Relaxed structures: Hf3ZrN4

In Hf3ZrN4, one N atom in 16 (next to 6 Hf) was replaced by C or S. All runs used one cell of 32 atoms, in which the atoms and the lattice relaxed.

Hf3ZrN4 (P-6m2), relaxed in r2SCAN (VASP):
{"group": "P-6m2", "cell": {"a": 3.146, "c": 10.87}, "sites": [["Hf", "1a", 0, 0, 0], ["Hf", "2h", "1/3", "2/3", 0.2489], ["N", "2i", "2/3", "1/3", 0.1242], ["N", "2i", "2/3", "1/3", 0.3717], ["Zr", "1b", 0, 0, 0.5]]}

C substituting for N (next to 6 Hf) in Hf3ZrN4 (P-6m2), 1 in 16, relaxed in r2SCAN (VASP):
{"group": "P3m1", "cell": {"a": 6.305, "c": 10.881}, "sites": [["C", "1a", 0, 0, 0.8756], ["Hf", "1b", "1/3", "2/3", 0.2492], ["Hf", "1b", "1/3", "2/3", 0.751], ["Hf", "1c", "2/3", "1/3", 0.9999], ["Hf", "3d", 0.1666, 0.3332, 0.9984], ["Hf", "3d", 0.3328, 0.1664, 0.2494], ["Hf", "3d", 0.3332, 0.1666, 0.7526], ["N", "1a", 0, 0, 0.1266], ["N", "1a", 0, 0, 0.3719], ["N", "1a", 0, 0, 0.6256], ["N", "3d", 0.0001, 0.5, 0.3717], ["N", "3d", 0.0022, 0.5011, 0.6278], ["N", "3d", 0.5, 0, 0.8758], ["N", "3d", 0.5011, 0.0022, 0.1247], ["Zr", "1c", "2/3", "1/3", 0.4998], ["Zr", "3d", 0.1664, 0.3327, 0.4996]]}

C substituting for N (next to 6 Hf) in Hf3ZrN4 (P-6m2), 1 in 16, relaxed in PBEsol (VASP):
{"group": "P3m1", "cell": {"a": 6.273, "c": 10.806}, "sites": [["C", "1a", 0, 0, 0.8755], ["Hf", "1b", "1/3", "2/3", 0.2492], ["Hf", "1b", "1/3", "2/3", 0.7508], ["Hf", "1c", "2/3", "1/3", 0], ["Hf", "3d", 0.1667, 0.3335, 0.9988], ["Hf", "3d", 0.3329, 0.1664, 0.2493], ["Hf", "3d", 0.3335, 0.1667, 0.7521], ["N", "1a", 0, 0, 0.1264], ["N", "1a", 0, 0, 0.3725], ["N", "1a", 0, 0, 0.6254], ["N", "3d", 0, 0.5, 0.3723], ["N", "3d", 0.002, 0.501, 0.6272], ["N", "3d", 0.5, 0, 0.8757], ["N", "3d", 0.501, 0.002, 0.1248], ["Zr", "1c", "2/3", "1/3", 0.4999], ["Zr", "3d", 0.1664, 0.3329, 0.4998]]}

S substituting for N (next to 6 Hf) in Hf3ZrN4 (P-6m2), 1 in 16, relaxed in r2SCAN (VASP):
{"group": "P3m1", "cell": {"a": 6.347, "c": 10.998}, "sites": [["Hf", "1b", "1/3", "2/3", 0.2533], ["Hf", "1b", "1/3", "2/3", 0.752], ["Hf", "1c", "2/3", "1/3", 0.9988], ["Hf", "3d", 0.1752, 0.3503, 0.0101], ["Hf", "3d", 0.3324, 0.1662, 0.2499], ["Hf", "3d", 0.3504, 0.1752, 0.7412], ["N", "1a", 0, 0, 0.1286], ["N", "1a", 0, 0, 0.3717], ["N", "1a", 0, 0, 0.6238], ["N", "3d", 0.0005, 0.5003, 0.3715], ["N", "3d", 0.0005, 0.5003, 0.8759], ["N", "3d", 0.0049, 0.5025, 0.6252], ["N", "3d", 0.5028, 0.0056, 0.1274], ["S", "1a", 0, 0, 0.8757], ["Zr", "1c", "2/3", "1/3", 0.4954], ["Zr", "3d", 0.1662, 0.3323, 0.499]]}

S substituting for N (next to 6 Hf) in Hf3ZrN4 (P-6m2), 1 in 16, relaxed in PBEsol (VASP):
{"group": "P3m1", "cell": {"a": 6.314, "c": 10.92}, "sites": [["Hf", "1b", "1/3", "2/3", 0.2532], ["Hf", "1b", "1/3", "2/3", 0.7518], ["Hf", "1c", "2/3", "1/3", 0.9989], ["Hf", "3d", 0.1749, 0.3497, 0.0098], ["Hf", "3d", 0.3326, 0.1663, 0.2501], ["Hf", "3d", 0.3497, 0.1748, 0.7412], ["N", "1a", 0, 0, 0.1282], ["N", "1a", 0, 0, 0.3722], ["N", "1a", 0, 0, 0.6238], ["N", "3d", 0.0004, 0.5002, 0.8758], ["N", "3d", 0.0004, 0.5002, 0.3721], ["N", "3d", 0.0044, 0.5022, 0.6244], ["N", "3d", 0.5025, 0.005, 0.1277], ["S", "1a", 0, 0, 0.8757], ["Zr", "1c", "2/3", "1/3", 0.4957], ["Zr", "3d", 0.1663, 0.3326, 0.499]]}
